Relaxed structures from a DFT study of C on Y's site in YOF (R-3m)

They can include metastable forms and reference structures, such as a clean host or a free molecule. Learned potentials proposed many of the starting structures, and made any amorphous part.

A periodic cell (CF22O22Y21, charge -3), relaxed in HSE06:
66
Lattice="7.5924 -6.5752 0 -7.5924 -2.1917 6.2998 -1.8981 -7.6711 -6.2998" pbc="T T T"
F 0.063 -8.861 -5.637
Y -1.941 -9.701 -4.635
Y 3.76 -13.129 -4.473
Y 1.876 -9.871 -4.505
O -1.971 -7.544 -4.532
Y -0.06 -6.569 -4.464
O 3.808 -10.924 -3.992
O 1.895 -7.699 -4.013
O -0.05 -10.991 -3.938
O -0.869 -9.028 -2.648
O -5.762 -9.882 -2.305
O 1.942 -9.884 -2.303
O 5.663 -9.806 -2.277
O -4.026 -6.438 -2.308
O 0.188 -6.429 -2.312
O 0.011 -13.149 -2.219
C -1.939 -9.519 -2.201
Y 3.806 -10.983 -1.711
Y -3.831 -10.882 -1.726
Y -5.665 -7.659 -1.711
Y 1.818 -7.675 -1.727
Y 5.633 -7.644 -1.713
Y -0.056 -4.414 -1.686
Y 0.057 -10.896 -1.636
F -1.936 -12.014 -0.791
F -5.675 -12.046 -0.696
F 3.721 -8.772 -0.665
F -0.06 -2.128 -0.681
F 1.84 -11.979 -0.555
F -7.618 -8.796 -0.65
F -4.031 -8.849 -0.557
F 1.943 -5.434 -0.595
F -1.932 -5.266 -0.566
F 0.32 -8.894 -0.432
F -1.888 -14.031 0.624
F -3.79 -10.996 0.719
F 5.543 -7.735 0.662
F 0.033 -4.344 0.711
F 3.785 -4.341 0.747
F -0.102 -11.002 0.771
F -5.785 -7.611 0.764
F 1.933 -7.587 0.789
F -3.872 -4.351 0.787
F -1.932 -7.64 0.895
Y -3.83 -8.738 1.74
Y -1.923 -5.471 1.748
Y -1.935 -12.024 1.779
Y 3.754 -8.758 1.768
Y -0.071 -8.709 1.764
Y -5.771 -5.463 1.811
Y 1.889 -5.452 1.815
O -1.948 -9.83 2.344
O 1.817 -9.843 2.334
O 3.763 -6.595 2.327
O -3.87 -6.544 2.344
O -0.003 -6.524 2.349
O -1.889 -3.304 2.314
O -7.654 -6.526 2.35
O -3.837 -8.744 4.031
O -0.055 -8.725 4.04
O -1.936 -5.484 4.022
O -5.734 -5.446 4.07
Y -3.831 -6.556 4.586
Y -0.016 -6.529 4.615
Y -5.746 -3.254 4.59
F -1.949 -7.646 5.648

A periodic cell (CF22O22Y21, charge +1), relaxed in DD-RSH-CAM:
66
Lattice="7.5924 -6.5752 0 -7.5924 -2.1917 6.2998 -1.8981 -7.6711 -6.2998" pbc="T T T"
F -0.11 -8.714 -5.521
Y 3.669 -13.11 -4.76
Y -1.875 -10.008 -4.469
Y 1.902 -9.806 -4.505
O 0.127 -10.958 -3.958
O 3.739 -11.046 -4.021
O -1.945 -7.647 -3.891
O 1.796 -7.587 -3.867
O 2.027 -14.173 -3.812
C -1.933 -6.936 -2.81
O 5.661 -9.8 -2.369
O -0.81 -6.559 -2.399
O -3.049 -6.548 -2.383
O -1.87 -10.171 -2.348
O 2.008 -9.86 -2.272
O -0.014 -13.161 -2.196
Y 5.738 -7.639 -1.772
Y -3.78 -10.955 -1.718
Y 0.029 -10.919 -1.707
Y 3.886 -10.896 -1.689
Y -0.09 -4.272 -1.68
Y -5.744 -7.798 -1.637
Y 2.052 -7.773 -1.637
F 1.583 -5.654 -1.114
F 2.227 -12.255 -0.964
F -7.547 -8.79 -0.658
F 3.865 -8.77 -0.658
F -0.05 -2.205 -0.7
F -2.016 -12.151 -0.571
F -5.743 -12.077 -0.581
F -4.009 -8.85 -0.603
F 0.291 -8.816 -0.559
F -1.875 -5.004 -0.451
F 0.077 -11.154 0.61
F 3.65 -4.605 0.568
F -1.881 -14.37 0.737
F -5.766 -7.607 0.724
F 5.742 -7.607 0.728
F 2.099 -7.494 0.747
F -3.963 -4.34 0.733
F -3.837 -10.947 0.833
F 0.218 -4.342 0.753
F -1.918 -7.629 0.906
Y -7.505 -8.704 1.62
Y -1.904 -12.056 1.724
Y -3.733 -8.737 1.724
Y -0.025 -8.694 1.72
Y -1.938 -5.506 1.75
Y 3.799 -8.787 1.79
Y -5.718 -5.445 1.803
Y 1.921 -5.468 1.893
O -1.832 -9.88 2.261
O 1.837 -9.815 2.306
O -3.863 -6.561 2.318
O 0.02 -6.526 2.337
O -1.933 -3.303 2.274
O -7.6 -6.625 2.378
O -3.732 -8.785 4.007
O -0.008 -8.716 4.034
O -1.962 -5.48 4.013
O -5.731 -5.428 4.028
O -3.842 -2.252 3.998
Y -3.851 -6.564 4.525
Y -0.051 -6.532 4.562
Y -5.735 -3.284 4.558
F -1.911 -7.628 5.605

A periodic cell (CF22O22Y21, net moment 1 μB), relaxed in DD-RSH-CAM:
66
Lattice="7.5924 -6.5752 0 -7.5924 -2.1917 6.2998 -1.8981 -7.6711 -6.2998" pbc="T T T"
F -0.07 -8.738 -5.574
Y 3.76 -13.132 -4.671
Y -1.879 -9.981 -4.471
Y 1.905 -9.805 -4.532
O 3.731 -10.997 -4.07
O 0.133 -10.959 -3.977
O -1.906 -7.703 -3.933
O 1.804 -7.594 -3.879
O 2.026 -14.185 -3.815
C -1.903 -7.144 -2.654
O -3.054 -6.458 -2.477
O -0.727 -6.5 -2.452
O -1.87 -10.258 -2.359
O 5.66 -9.811 -2.371
O 1.997 -9.868 -2.29
O -0.013 -13.171 -2.214
Y 5.722 -7.658 -1.759
Y -3.785 -10.972 -1.722
Y 3.894 -10.952 -1.737
Y 0.041 -10.942 -1.718
Y 2.009 -7.774 -1.664
Y -0.109 -4.344 -1.721
Y -5.739 -7.802 -1.642
F 1.637 -5.635 -1.044
F 2.183 -12.247 -0.941
F -7.566 -8.787 -0.671
F 3.837 -8.775 -0.678
F -0.056 -2.23 -0.707
F -2.009 -12.163 -0.57
F -5.727 -12.1 -0.608
F -4.013 -8.848 -0.614
F 0.289 -8.829 -0.562
F -1.886 -5.016 -0.451
F 0.066 -11.116 0.606
F 3.677 -4.593 0.587
F -1.877 -14.344 0.723
F -5.769 -7.627 0.731
F 5.711 -7.629 0.713
F -3.963 -4.344 0.726
F -3.838 -10.927 0.789
F 2.077 -7.516 0.752
F 0.192 -4.364 0.767
F -1.921 -7.634 0.929
Y -1.91 -12.06 1.717
Y -7.575 -8.722 1.682
Y -3.755 -8.74 1.724
Y -0.029 -8.71 1.719
Y 3.792 -8.782 1.777
Y -1.927 -5.504 1.752
Y -5.72 -5.45 1.79
Y 1.932 -5.471 1.873
O -1.849 -9.883 2.262
O 1.834 -9.824 2.308
O -7.592 -6.576 2.332
O -3.86 -6.564 2.317
O 0.023 -6.546 2.334
O -1.952 -3.303 2.271
O -3.742 -8.788 4.006
O -0.017 -8.737 4.03
O -1.952 -5.499 4.011
O -5.729 -5.449 4.019
O -3.853 -2.259 3.998
Y -3.848 -6.577 4.541
Y -0.042 -6.546 4.563
Y -5.742 -3.305 4.564
F -1.894 -7.646 5.618

A periodic cell (CF22O22Y21, charge -1), relaxed in DD-RSH-CAM:
66
Lattice="7.5924 -6.5752 0 -7.5924 -2.1917 6.2998 -1.8981 -7.6711 -6.2998" pbc="T T T"
F -0.292 -8.628 -5.393
Y 3.661 -13.123 -4.785
Y -1.906 -9.987 -4.451
Y 1.952 -9.863 -4.535
O 1.934 -14.211 -3.98
O 0.113 -10.956 -3.994
O 3.791 -11.047 -4.015
O -2.026 -7.453 -3.586
C -2.356 -6.573 -2.696
O 0.431 -6.414 -2.373
O 0.019 -13.18 -2.273
O -1.89 -10.251 -2.347
O 2.021 -9.871 -2.287
O 5.66 -9.808 -2.347
O -3.604 -6.683 -2.332
Y 5.719 -7.676 -1.792
Y -0.072 -4.446 -1.754
Y -3.811 -10.965 -1.726
Y 3.905 -10.95 -1.718
Y 0.055 -10.95 -1.725
Y -5.716 -7.768 -1.713
Y 1.956 -7.689 -1.724
F 2.044 -12.175 -0.829
F -7.537 -8.801 -0.731
F -0.014 -2.216 -0.73
F -1.886 -12.232 -0.584
F -5.858 -11.987 -0.61
F -4.039 -8.897 -0.596
F 0.223 -8.875 -0.613
F 3.92 -8.727 -0.62
F 1.976 -5.423 -0.57
F -1.889 -5.086 -0.431
F 0.041 -11.043 0.636
F 3.837 -4.357 0.648
F -1.899 -14.482 0.691
F -3.757 -11.07 0.669
F -5.773 -7.628 0.741
F 1.957 -7.63 0.74
F -3.966 -4.34 0.71
F 5.877 -7.588 0.777
F 0.089 -4.33 0.829
F -1.911 -7.64 0.904
Y -1.908 -12.083 1.723
Y -3.764 -8.759 1.695
Y -0.037 -8.727 1.675
Y 3.749 -8.798 1.75
Y -7.502 -8.724 1.841
Y -5.742 -5.464 1.753
Y -1.929 -5.507 1.767
Y 1.896 -5.466 1.776
O -5.619 -9.919 2.222
O -1.877 -9.897 2.251
O 1.828 -9.846 2.313
O -3.854 -6.556 2.296
O -7.647 -6.536 2.276
O 0.013 -6.544 2.324
O -1.983 -3.304 2.271
O -3.763 -8.768 3.976
O -0.032 -8.738 3.996
O -5.74 -5.477 3.983
O -3.852 -2.224 3.958
O -1.954 -5.489 4.05
Y -3.88 -6.584 4.52
Y -5.765 -3.296 4.547
Y 0.007 -6.56 4.557
F -1.955 -7.687 5.577

A periodic cell (CF22O22Y21, charge -2, net moment 1 μB), relaxed in DD-RSH-CAM:
66
Lattice="7.5924 -6.5752 0 -7.5924 -2.1917 6.2998 -1.8981 -7.6711 -6.2998" pbc="T T T"
F -0.204 -8.652 -5.471
Y 3.731 -13.101 -4.709
Y 1.914 -9.841 -4.543
Y -1.916 -9.899 -4.422
Y 0.006 -6.53 -4.407
O 0.08 -10.937 -3.996
O 3.751 -10.946 -4.047
O 1.95 -7.715 -4.048
O -2.04 -7.618 -3.726
C -2.369 -6.554 -2.878
O -3.683 -6.708 -2.394
O 0.026 -13.156 -2.279
O -1.895 -10.26 -2.332
O 1.991 -9.888 -2.286
O 5.664 -9.81 -2.329
O 0.429 -6.401 -2.342
Y 3.91 -11.018 -1.784
Y 5.705 -7.67 -1.77
Y -3.808 -10.957 -1.718
Y 0.047 -10.946 -1.718
Y -5.671 -7.739 -1.745
Y 1.946 -7.707 -1.719
Y -0.064 -4.43 -1.731
F 2.038 -12.164 -0.778
F -7.55 -8.782 -0.752
F -0.015 -2.185 -0.725
F -1.886 -12.207 -0.587
F -5.817 -11.999 -0.632
F -4.041 -8.888 -0.585
F 0.206 -8.878 -0.605
F 3.873 -8.746 -0.644
F 1.985 -5.402 -0.565
F -1.895 -5.142 -0.473
F -1.878 -14.403 0.665
F -3.763 -11.028 0.668
F 0.039 -11.033 0.656
F 1.934 -7.63 0.722
F 5.772 -7.622 0.714
F -3.926 -4.353 0.729
F 3.837 -4.348 0.669
F -5.779 -7.635 0.765
F 0.069 -4.317 0.805
F -1.914 -7.641 0.928
Y -1.913 -12.093 1.741
Y -3.781 -8.757 1.706
Y 3.759 -8.779 1.737
Y -0.044 -8.728 1.685
Y -5.729 -5.466 1.761
Y -1.924 -5.489 1.755
Y 1.907 -5.446 1.771
O -1.888 -9.897 2.267
O 1.834 -9.839 2.309
O -3.847 -6.555 2.313
O 3.8 -6.563 2.293
O -7.628 -6.519 2.297
O 0.021 -6.534 2.316
O -1.97 -3.285 2.276
O -3.771 -8.762 3.995
O -0.031 -8.737 3.996
O -5.721 -5.465 4
O -1.935 -5.479 4.039
O -3.84 -2.217 3.959
Y -3.85 -6.575 4.541
Y 0.017 -6.555 4.551
Y -5.75 -3.278 4.552
F -1.925 -7.663 5.583

A periodic cell (CF22O22Y21, charge -3, net moment 2 μB), relaxed in DD-RSH-CAM:
66
Lattice="7.5924 -6.5752 0 -7.5924 -2.1917 6.2998 -1.8981 -7.6711 -6.2998" pbc="T T T"
F 0.073 -8.871 -5.644
Y -1.884 -9.764 -4.615
Y 3.76 -13.136 -4.486
Y 1.906 -9.878 -4.529
O -1.964 -7.583 -4.525
Y -0.05 -6.567 -4.452
O 0.014 -11.002 -3.976
O 3.833 -10.935 -3.991
O 1.897 -7.712 -4.012
O -0.901 -8.972 -2.578
O 1.942 -9.898 -2.324
O 5.66 -9.795 -2.275
O -4.06 -6.433 -2.327
O 0.256 -6.38 -2.32
O 0.005 -13.152 -2.231
C -1.946 -9.559 -2.178
Y 3.81 -10.985 -1.719
Y -3.847 -10.912 -1.729
Y 0.083 -10.935 -1.699
Y -5.679 -7.665 -1.71
Y 1.818 -7.693 -1.729
Y 5.634 -7.639 -1.713
Y -0.046 -4.386 -1.686
F -1.926 -11.974 -0.764
F -5.676 -12.057 -0.705
F -7.617 -8.796 -0.658
F 3.713 -8.789 -0.669
F -0.048 -2.131 -0.662
F 1.834 -11.984 -0.574
F 1.943 -5.375 -0.572
F -1.925 -5.222 -0.553
F -4.167 -8.887 -0.491
F 0.364 -8.947 -0.422
F -1.883 -14.037 0.614
F 5.536 -7.727 0.642
F -3.789 -11.015 0.726
F 3.826 -4.351 0.733
F 0.019 -4.333 0.742
F -0.094 -11.014 0.775
F -5.817 -7.579 0.799
F 1.931 -7.565 0.763
F -3.882 -4.365 0.789
F -1.941 -7.627 0.944
Y 3.743 -8.76 1.75
Y -1.928 -12.017 1.773
Y -3.836 -8.732 1.757
Y -0.078 -8.712 1.763
Y -5.781 -5.456 1.808
Y -1.929 -5.462 1.755
Y 1.897 -5.463 1.797
O -1.955 -9.828 2.341
O 1.808 -9.832 2.325
O 3.762 -6.606 2.323
O 0.001 -6.522 2.341
O -1.925 -3.261 2.307
O -7.672 -6.518 2.362
O -3.875 -6.54 2.354
O -3.847 -8.748 4.048
O -0.053 -8.724 4.041
O -1.932 -5.471 4.019
O -3.866 -2.216 3.981
O -5.735 -5.43 4.058
Y -3.839 -6.557 4.585
Y -0.022 -6.524 4.602
Y -5.748 -3.245 4.577
F -1.936 -7.638 5.621

A periodic cell (CF22O22Y21, charge -3), relaxed in DD-RSH-CAM:
66
Lattice="7.5924 -6.5752 0 -7.5924 -2.1917 6.2998 -1.8981 -7.6711 -6.2998" pbc="T T T"
F 0.061 -8.866 -5.638
Y -1.934 -9.703 -4.635
Y 3.749 -13.12 -4.479
Y 1.881 -9.88 -4.51
O -1.969 -7.539 -4.534
O 3.817 -10.92 -3.993
O 1.898 -7.711 -4.014
O -0.031 -11.001 -3.945
O -0.87 -9.057 -2.65
O 1.942 -9.882 -2.306
O 5.664 -9.804 -2.28
O -4.067 -6.413 -2.321
O 0.228 -6.404 -2.327
O 0.015 -13.157 -2.22
C -1.933 -9.54 -2.2
Y 3.804 -10.972 -1.711
Y -3.846 -10.901 -1.723
Y -5.674 -7.661 -1.712
Y 1.827 -7.674 -1.727
Y 5.633 -7.641 -1.72
Y -0.05 -4.403 -1.685
Y 0.065 -10.903 -1.64
F -1.938 -12.025 -0.798
F -5.681 -12.049 -0.7
F -7.621 -8.803 -0.654
F 3.725 -8.769 -0.666
F -0.058 -2.119 -0.677
F 1.95 -5.429 -0.588
F -1.932 -5.228 -0.554
F 1.837 -11.973 -0.549
F -4.069 -8.871 -0.545
F 0.341 -8.903 -0.427
F -1.886 -14.025 0.618
F -3.789 -11.001 0.719
F 5.547 -7.742 0.66
F 0.034 -4.341 0.708
F 3.792 -4.341 0.744
F -0.103 -11.002 0.77
F -5.787 -7.605 0.77
F 1.935 -7.587 0.796
F -3.875 -4.347 0.793
F -1.935 -7.636 0.947
Y -3.829 -8.738 1.746
Y -1.932 -12.019 1.772
Y -7.639 -8.754 1.833
Y 3.749 -8.762 1.764
Y -0.072 -8.707 1.769
Y -5.773 -5.461 1.81
Y -1.924 -5.469 1.756
Y 1.892 -5.451 1.814
O -1.949 -9.835 2.342
O 1.811 -9.844 2.334
O 3.767 -6.605 2.325
O -3.879 -6.542 2.347
O 0.002 -6.52 2.347
O -1.896 -3.306 2.317
O -7.66 -6.52 2.352
O -3.836 -8.745 4.03
O -0.055 -8.725 4.042
O -1.944 -5.488 4.024
O -3.864 -2.216 3.99
O -5.737 -5.442 4.068
Y -3.836 -6.559 4.584
Y -0.018 -6.525 4.609
Y -5.749 -3.252 4.582
F -1.95 -7.649 5.642

A periodic cell (CF22O22Y21, charge -2, net moment 1 μB), relaxed in HSE06:
66
Lattice="7.5924 -6.5752 0 -7.5924 -2.1917 6.2998 -1.8981 -7.6711 -6.2998" pbc="T T T"
F -0.075 -8.726 -5.604
F 1.97 -12.063 -5.546
Y 1.959 -9.877 -4.558
Y 3.776 -13.19 -4.392
O 0.033 -10.955 -4.006
O 3.849 -10.937 -4.019
O 1.939 -7.722 -4.037
O -1.866 -7.842 -3.73
C -2.627 -8.663 -2.883
O -1.838 -9.721 -2.382
O 0.021 -13.131 -2.275
O 3.477 -12.914 -2.311
O 1.947 -9.863 -2.312
O 5.697 -9.806 -2.304
O 0.271 -6.44 -2.337
Y -3.812 -10.851 -1.801
Y 5.678 -7.634 -1.752
Y 0.065 -10.908 -1.738
Y 3.833 -10.939 -1.705
Y -5.634 -7.696 -1.731
Y 1.891 -7.663 -1.718
Y -0.025 -4.417 -1.739
F -1.876 -11.994 -0.761
F -5.729 -12.036 -0.662
F -7.583 -8.769 -0.717
F -0.008 -2.201 -0.709
F 1.786 -11.984 -0.574
F 0.185 -8.87 -0.612
F 3.836 -8.724 -0.636
F 1.99 -5.424 -0.607
F -1.89 -5.281 -0.611
F -4.073 -8.904 -0.515
F -3.751 -11.04 0.673
F 1.914 -7.636 0.708
F 5.776 -7.61 0.664
F -3.866 -4.374 0.713
F 0.072 -4.412 0.693
F -1.887 -14.416 0.78
F -0.073 -10.959 0.752
F -5.777 -7.629 0.781
F -1.913 -7.672 0.855
Y -0.003 -2.303 1.594
Y 3.808 -8.78 1.746
Y -3.789 -8.746 1.729
Y -0.04 -8.739 1.694
Y -1.92 -5.538 1.709
Y -1.907 -12.031 1.763
Y -5.741 -5.463 1.766
Y 1.931 -5.491 1.78
Y -7.55 -8.779 1.858
O -1.896 -3.373 2.225
O -1.923 -9.853 2.312
O 1.863 -9.841 2.288
O -3.836 -6.554 2.323
O 0.02 -6.555 2.328
O 3.77 -6.628 2.287
O -7.64 -6.55 2.303
O -3.801 -8.744 4.014
O -0.018 -8.748 4.002
O -5.713 -5.459 4.023
O -1.908 -5.442 4.015
O -3.837 -2.256 3.962
Y -5.719 -3.27 4.539
Y -3.796 -6.552 4.572
Y 0.004 -6.551 4.564
F -1.902 -7.632 5.578

A periodic cell (CF22O22Y21, charge -2, net moment 1 μB), relaxed in DD-RSH-CAM:
66
Lattice="7.5924 -6.5752 0 -7.5924 -2.1917 6.2998 -1.8981 -7.6711 -6.2998" pbc="T T T"
F -0.08 -8.723 -5.609
F 1.98 -12.064 -5.542
Y 1.966 -9.88 -4.56
Y 3.772 -13.191 -4.389
O 0.038 -10.957 -4.009
O 3.856 -10.935 -4.019
O 1.94 -7.727 -4.038
O -1.867 -7.859 -3.741
C -2.618 -8.665 -2.883
O -1.842 -9.733 -2.407
O 0.021 -13.132 -2.281
O 3.445 -12.899 -2.32
O 1.951 -9.865 -2.315
O 5.696 -9.803 -2.303
O 0.3 -6.422 -2.343
Y -3.813 -10.851 -1.805
Y 5.677 -7.632 -1.75
Y 0.07 -10.912 -1.742
Y 3.831 -10.936 -1.706
Y -5.642 -7.7 -1.737
Y 1.896 -7.663 -1.717
Y -0.021 -4.408 -1.74
F -1.872 -11.987 -0.772
F -5.732 -12.041 -0.659
F -7.584 -8.769 -0.732
F -0.006 -2.201 -0.709
F 1.771 -11.977 -0.564
F 0.209 -8.891 -0.602
F 3.838 -8.723 -0.635
F 2.001 -5.419 -0.6
F -1.888 -5.245 -0.595
F -4.106 -8.92 -0.505
F -3.748 -11.047 0.675
F 1.915 -7.633 0.704
F 5.781 -7.608 0.657
F -3.872 -4.371 0.712
F 0.08 -4.405 0.694
F -1.886 -14.434 0.788
F -0.078 -10.96 0.765
F -5.785 -7.628 0.791
F -1.915 -7.67 0.896
Y -0.001 -2.304 1.586
Y 3.804 -8.784 1.743
Y -3.793 -8.746 1.732
Y -0.039 -8.743 1.697
Y -1.922 -5.533 1.714
Y -1.907 -12.023 1.768
Y -5.745 -5.462 1.763
Y 1.933 -5.493 1.774
Y -7.544 -8.775 1.861
O -1.896 -3.372 2.221
O -1.927 -9.851 2.316
O 1.862 -9.841 2.289
O -3.84 -6.551 2.325
O 0.023 -6.554 2.328
O 3.769 -6.635 2.284
O -7.644 -6.545 2.306
O -0.017 -8.751 3.999
O -3.802 -8.745 4.013
O -5.713 -5.457 4.021
O -1.91 -5.44 4.013
O -3.836 -2.262 3.955
Y -5.715 -3.27 4.538
Y -3.797 -6.552 4.571
Y 0.004 -6.555 4.556
F -1.901 -7.631 5.559
